Relaxed structures: HfPtGe

In HfPtGe, a fraction x of the Hf atoms was replaced by Nb. Every composition used one cell of 12 atoms with 4 of these sites, and the atoms and the lattice relaxed.

Hf3NbPt4Ge4 (Pm), relaxed in PBEsol (GPAW):
{"group": "Pm", "cell": {"a": 6.531, "b": 3.947, "c": 7.609, "beta": 90.24}, "sites": [["Ge", "1a", 0.2534, 0, 0.1211], ["Ge", "1a", 0.7503, 0, 0.3848], ["Ge", "1b", 0.2541, 0.5, 0.6252], ["Ge", "1b", 0.7384, 0.5, 0.8711], ["Hf", "1a", 0.029, 0, 0.815], ["Hf", "1b", 0.4709, 0.5, 0.3204], ["Hf", "1b", 0.9677, 0.5, 0.1795], ["Nb", "1a", 0.5303, 0, 0.6807], ["Pt", "1a", 0.1472, 0, 0.4358], ["Pt", "1a", 0.649, 0, 0.0666], ["Pt", "1b", 0.3497, 0.5, 0.9392], ["Pt", "1b", 0.8601, 0.5, 0.5606]]}

HfNbPt2Ge2 (Pmn21), relaxed in PBEsol (GPAW):
{"group": "Pmn2_1", "cell": {"a": 3.938, "b": 6.493, "c": 7.571}, "sites": [["Ge", "2a", 0, 0.0116, 0.1224], ["Ge", "2a", 0, 0.4967, 0.3757], ["Hf", "2a", 0, 0.2771, 0.6822], ["Nb", "2a", 0, 0.7833, 0.8219], ["Pt", "2a", 0, 0.404, 0.0612], ["Pt", "2a", 0, 0.8934, 0.4366]]}

HfNb3Pt4Ge4 (Pm), relaxed in PBEsol (GPAW):
{"group": "Pm", "cell": {"a": 6.443, "b": 3.942, "c": 7.527, "beta": 90.28}, "sites": [["Ge", "1a", 0.2638, 0, 0.1221], ["Ge", "1a", 0.7462, 0, 0.3819], ["Ge", "1b", 0.2449, 0.5, 0.6244], ["Ge", "1b", 0.7417, 0.5, 0.87], ["Hf", "1b", 0.9708, 0.5, 0.1793], ["Nb", "1a", 0.0315, 0, 0.8213], ["Nb", "1a", 0.5281, 0, 0.6774], ["Nb", "1b", 0.4688, 0.5, 0.3266], ["Pt", "1a", 0.1462, 0, 0.4359], ["Pt", "1a", 0.6566, 0, 0.0636], ["Pt", "1b", 0.3498, 0.5, 0.9385], ["Pt", "1b", 0.8517, 0.5, 0.5591]]}

NbPtGe (Pnma), relaxed in r2SCAN (VASP):
{"group": "Pnma", "cell": {"a": 6.523, "b": 3.905, "c": 7.551}, "sites": [["Ge", "4c", 0.2325, 0.75, 0.6267], ["Nb", "4c", 0.0273, 0.25, 0.836], ["Pt", "4c", 0.154, 0.25, 0.4346]]}

NbPtGe (Pnma), relaxed in PBEsol (GPAW):
{"group": "Pnma", "cell": {"a": 6.399, "b": 3.937, "c": 7.494}, "sites": [["Ge", "4c", 0.241, 0.75, 0.6241], ["Nb", "4c", 0.0293, 0.25, 0.8267], ["Pt", "4c", 0.1528, 0.25, 0.4371]]}
